Relaxed structures: HfTaC2

Films of HfTaC2 with (10-10) faces were cut to different thicknesses. Each has the bulk's composition, and bare surfaces. Indices refer to the conventional cell of the ordered crystal (R-3m). On the cubic axes of the simpler crystal in which Hf and Ta aren't told apart, (10-10) is of the type {211}. The in-plane lattice was held at the bulk's, and all atoms relaxed.

The (10-10) surface of HfTaC2 (R-3m), 3.7 Å film, relaxed in PBEsol (Quantum ESPRESSO):
16
Lattice="15.6927 0 0 0 3.1898 0 0 0 15.7621" pbc="T T F"
C 9.799 0 6.665
Hf 3.099 1.595 6.704
C 1.631 0 6.888
C 5.554 1.595 6.907
Ta 11.137 1.595 6.904
Hf 7.847 1.595 7.136
C 13.37 1.595 7.223
Ta 15.581 1.595 7.582
Ta 5.343 0 8.18
C 7.554 0 8.539
Hf 13.077 0 8.627
Ta 9.786 0 8.858
C 15.37 0 8.855
C 3.6 1.595 8.874
Hf 2.131 0 9.059
C 11.125 1.595 9.097

The (10-10) surface of HfTaC2 (R-3m), 4.6 Å film, relaxed in PBEsol (Quantum ESPRESSO):
20
Lattice="15.6927 0 0 0 3.1898 0 0 0 16.6828" pbc="T T F"
C 14.532 1.595 6.585
C 6.337 1.595 6.683
Ta 10.451 1.595 6.701
Hf 2.593 1.595 6.76
Hf 13.229 0 7.164
Ta 5.315 0 7.37
C 9.294 0 7.422
C 1.385 0 7.535
C 11.788 1.595 8.179
Ta 0 1.595 8.341
Hf 7.846 1.595 8.341
C 3.905 1.595 8.503
C 14.307 0 9.148
C 6.399 0 9.261
Ta 10.378 0 9.313
Hf 2.463 0 9.519
Hf 13.099 1.595 9.923
Ta 5.241 1.595 9.982
C 9.356 1.595 10
C 1.16 1.595 10.097

The (10-10) surface of HfTaC2 (R-3m), 5.5 Å film, relaxed in PBEsol (Quantum ESPRESSO):
24
Lattice="15.6927 0 0 0 3.1898 0 0 0 17.6035" pbc="T T F"
C 6.22 1.595 6.595
Ta 10.525 1.595 6.718
C 14.458 1.595 6.709
Hf 2.599 1.595 6.802
C 9.324 0 7.237
Ta 5.264 0 7.433
Hf 13.209 0 7.36
C 1.392 0 7.55
Hf 7.801 1.595 8.056
C 11.747 1.595 8.323
Ta 15.676 1.595 8.271
C 3.91 1.595 8.496
C 6.552 0 9.108
Ta 10.479 0 9.332
C 14.408 0 9.281
Hf 2.661 0 9.547
C 9.07 1.595 10.053
Ta 5.198 1.595 10.17
Hf 12.946 1.595 10.243
C 1.138 1.595 10.367
Hf 7.863 0 10.801
C 11.696 0 10.894
Ta 15.629 0 10.885
C 4.241 0 11.008
